Eu3Zn4Si4 (Immm)

The starting structure is that of Ce3Pd4Si4 (Immm), with Ce replaced by Eu, and Pd replaced by Zn.

VASP relaxed the atoms and the lattice in PBE+U, with PBE PAW potentials (Si, Zn, Eu), a 520 eV cutoff, Gaussian smearing of 0.1 eV, U = 6 eV on Eu f and 6×6×6 k-points along the computed cell's own vectors. The spins are collinear and spin–orbit coupling is left out, so no moment has an orbital part. An atom's moment is the part within a sphere round it, so the atoms' moments needn't add up to the cell's. In a test, a search of spin orders like the one below ended with antiparallel spins for three in four known antiferromagnets, and with parallel ones for seven in eight ferromagnets.

Computing times, on virtual CPUs of a shared server
Method | k-points | Work | Runs | Total CPU time
PBE+U (VASP) | 6×6×6 | 1 cell of 11 atoms, relaxed | 7 | 73 h
A total includes any relaxation, mostly from another method's geometry, and further runs for band edges, spin states, other properties or references, whose cells and meshes can differ.

The PBE+U formation energy is against the pure elements, each relaxed by the same method, and has no fitted corrections. In a test on known compounds, such values lay typically 0.05 eV per atom from measured enthalpies, and over 0.18 in one case of ten. It doesn't show whether the crystal is stable against other compounds.

The crystal is orthorhombic (Immm). Its 11-atom cell in extended XYZ format, in Å:
11
Lattice="-4.3686 0 0 0 4.2533 0 2.1843 -2.1267 -12.4751" pbc="T T T"
Si -2.184 0 -4.818
Si 0 2.127 -7.657
Si 0 0 -11.285
Si -2.184 2.127 -1.19
Zn -2.184 0 -2.37
Zn 0 2.127 -10.106
Zn 0 0 -6.247
Zn -2.184 2.127 -6.228
Eu 0 0 0
Eu -2.184 0 -8.769
Eu 0 2.127 -3.706

Spin moments in μB, in the same order of atoms:
PBE+U: −0.03 −0.03 −0.02 −0.02 0.02 0.02 0.00 0.00 6.72 6.73 6.73

Property | Method and value
Net spin moment of the 11-atom cell | PBE+U gives 21.53 μB
Formation energy | PBE+U gives −0.413 eV/atom
Volume | PBE+U gives 21.07 Å³ per atom

In PBE+U the state given has parallel spins, and no gap or one of under 0.1 eV. Its spins started with sizes of 7 μB on Eu. The crystal was first relaxed from a start with parallel spins, and two other patterns of signs were then tried at that geometry. The first state is the one given. The nearest other had antiparallel spins that cancel, and lay 3 meV per atom of Eu above it. So small a difference leaves the true order open. The relaxation kept the symmetry of the atoms and their starting spins. Any distortions of under 0.02 Å were then averaged out.